Relaxed structures: CdSiPAs

In CdSiPAs, a fraction x of the Si atoms was replaced by Ge. Every composition used one cell of 16 atoms with 4 of these sites, and the atoms and the lattice relaxed.

CdSiPAs (Cc), relaxed in PBEsol (VASP):
{"group": "Cc", "cell": {"a": 8.164, "b": 8.161, "c": 6.689, "beta": 126.8}, "sites": [["As", "4a", 0.1532, 0.1422, 0.7487], ["Cd", "4a", 0.0002, 0.1343, 0.9997], ["P", "4a", 0.1143, 0.398, 0.2511], ["Si", "4a", 0.0137, 0.3803, 0.4999]]}

Cd4Si3GeP4As4 (P1), relaxed in PBEsol (VASP):
16
Lattice="-0.077 -4.095 -5.3989 -0.0772 4.091 -5.3958 8.188 -0.0002 -0.0056" pbc="T T T"
P 3.919 -0.851 -9.474
Cd 6.031 -1.103 -8.096
Ge 2.04 -0.989 -8.095
As 6.282 1.16 -6.77
As 2.184 -2.979 -6.709
P 1.859 0.879 -6.7
Si 4.148 -3.124 -5.401
Cd 8.097 -2.974 -5.404
Si 0.02 0.986 -5.399
Cd 4.037 1.082 -5.403
As 4.272 -1.176 -4.058
As 0.129 2.938 -4.089
P 8.035 -0.825 -4.047
Cd 2.01 -1.099 -2.707
Si 6.213 -0.98 -2.707
P 6.03 0.836 -1.358

Cd4Si3GeP4As4 (P1), relaxed in r2SCAN (VASP):
16
Lattice="-0.0779 -4.1224 -5.3869 -0.0779 4.1183 -5.3838 8.2426 0 -0.0051" pbc="T T T"
P 3.93 -0.844 -9.455
Cd 6.071 -1.101 -8.076
Ge 2.051 -0.995 -8.077
As 6.337 1.186 -6.752
As 2.215 -2.981 -6.693
P 1.854 0.874 -6.685
Si 4.175 -3.145 -5.39
Cd 8.154 -3.005 -5.392
Si 0.017 0.992 -5.386
Cd 4.063 1.082 -5.389
As 0.142 2.939 -4.077
As 4.316 -1.201 -4.048
P 8.073 -0.82 -4.04
Cd 2.025 -1.098 -2.702
Si 6.254 -0.987 -2.701
P 6.056 0.83 -1.357

Cd2SiGeP2As2 (P1), relaxed in HSE06 (VASP):
16
Lattice="-0.077 -4.1336 -5.4401 -0.0775 4.1255 -5.434 8.2598 -0.0006 -0.0064" pbc="T T T"
P 3.933 -0.84 -9.545
Cd 6.085 -1.102 -8.163
Ge 2.055 -0.998 -8.158
As 2.224 -2.989 -6.771
P 1.859 0.876 -6.762
As 6.353 1.141 -6.772
Si 4.168 -3.146 -5.442
Cd -0.07 -3.032 -5.442
Si 0.038 0.983 -5.436
Cd 4.06 1.098 -5.442
As 4.277 -1.2 -4.119
P 8.141 -0.836 -4.111
As 0.147 2.93 -4.113
Cd 2.032 -1.098 -2.723
Ge 6.262 -0.994 -2.724
P 6.066 0.879 -1.329

Cd2SiGeP2As2 (P1), relaxed in PBEsol (VASP):
16
Lattice="-0.0755 -4.1091 -5.4429 -0.0766 4.1009 -5.4367 8.2116 -0.0011 -0.0075" pbc="T T T"
P 3.93 -0.846 -9.548
Cd 6.049 -1.108 -8.168
Ge 2.046 -0.994 -8.163
As 2.194 -2.993 -6.777
P 1.866 0.881 -6.764
As 6.299 1.112 -6.777
Si 4.147 -3.128 -5.446
Cd -0.072 -3 -5.444
Si 0.04 0.978 -5.439
Cd 4.033 1.104 -5.444
As 4.236 -1.171 -4.126
P 8.111 -0.843 -4.112
As 0.13 2.935 -4.12
Cd 2.019 -1.104 -2.724
Ge 6.228 -0.991 -2.726
P 6.048 0.885 -1.328

Cd2SiGeP2As2 (P1), relaxed in r2SCAN (VASP):
16
Lattice="-0.0764 -4.1359 -5.433 -0.077 4.1278 -5.4268 8.2663 -0.0006 -0.0073" pbc="T T T"
P 3.942 -0.839 -9.534
Cd 6.09 -1.108 -8.152
Ge 2.058 -1 -8.148
As 2.224 -2.995 -6.763
P 1.863 0.876 -6.752
As 6.356 1.137 -6.763
Si 4.173 -3.148 -5.437
Cd -0.071 -3.028 -5.434
Si 0.039 0.985 -5.43
Cd 4.062 1.103 -5.434
As 4.278 -1.196 -4.117
P 8.151 -0.835 -4.108
As 0.144 2.936 -4.11
Cd 2.033 -1.103 -2.718
Ge 6.268 -0.997 -2.722
P 6.073 0.88 -1.326

Cd4SiGe3P4As4 (P1), relaxed in PBEsol (VASP):
16
Lattice="-0.0747 -4.1182 -5.4835 -0.0757 4.1141 -5.4804 8.2338 -0.001 -0.0092" pbc="T T T"
P 3.942 -0.847 -9.634
Cd 6.049 -1.131 -8.23
Ge 2.072 -0.985 -8.224
As 6.269 1.107 -6.867
As 2.201 -2.988 -6.828
P 1.924 0.899 -6.85
Si 4.158 -3.135 -5.491
Cd -0.073 -3.009 -5.488
Ge 0.038 0.989 -5.48
Cd 4.048 1.111 -5.483
As 4.251 -1.17 -4.172
P 8.135 -0.89 -4.104
As 0.128 2.991 -4.105
Ge 6.231 -1 -2.75
Cd 2.044 -1.09 -2.747
P 6.061 0.876 -1.338

Cd4SiGe3P4As4 (P1), relaxed in r2SCAN (VASP):
16
Lattice="-0.0754 -4.1454 -5.4759 -0.0759 4.1413 -5.4728 8.2888 -0.0005 -0.0093" pbc="T T T"
P 3.955 -0.839 -9.624
Cd 6.091 -1.129 -8.219
Ge 2.086 -0.991 -8.214
As 6.324 1.132 -6.855
As 2.231 -2.992 -6.818
P 1.923 0.893 -6.841
Si 4.184 -3.155 -5.484
Cd -0.072 -3.035 -5.482
Ge 0.037 0.995 -5.471
Cd 4.077 1.11 -5.474
As 4.291 -1.195 -4.164
P 8.174 -0.884 -4.099
As 0.144 2.994 -4.097
Cd 2.057 -1.092 -2.742
Ge 6.27 -1.007 -2.746
P 6.087 0.872 -1.338

CdGePAs (Cc), relaxed in PBEsol (VASP):
{"group": "Cc", "cell": {"a": 8.257, "b": 8.256, "c": 6.858, "beta": 126.32}, "sites": [["As", "4a", 0.1471, 0.1361, 0.7487], ["Cd", "4a", 0.0004, 0.1349, 0.9997], ["Ge", "4a", 0.0136, 0.3798, 0.5], ["P", "4a", 0.1203, 0.3919, 0.2511]]}
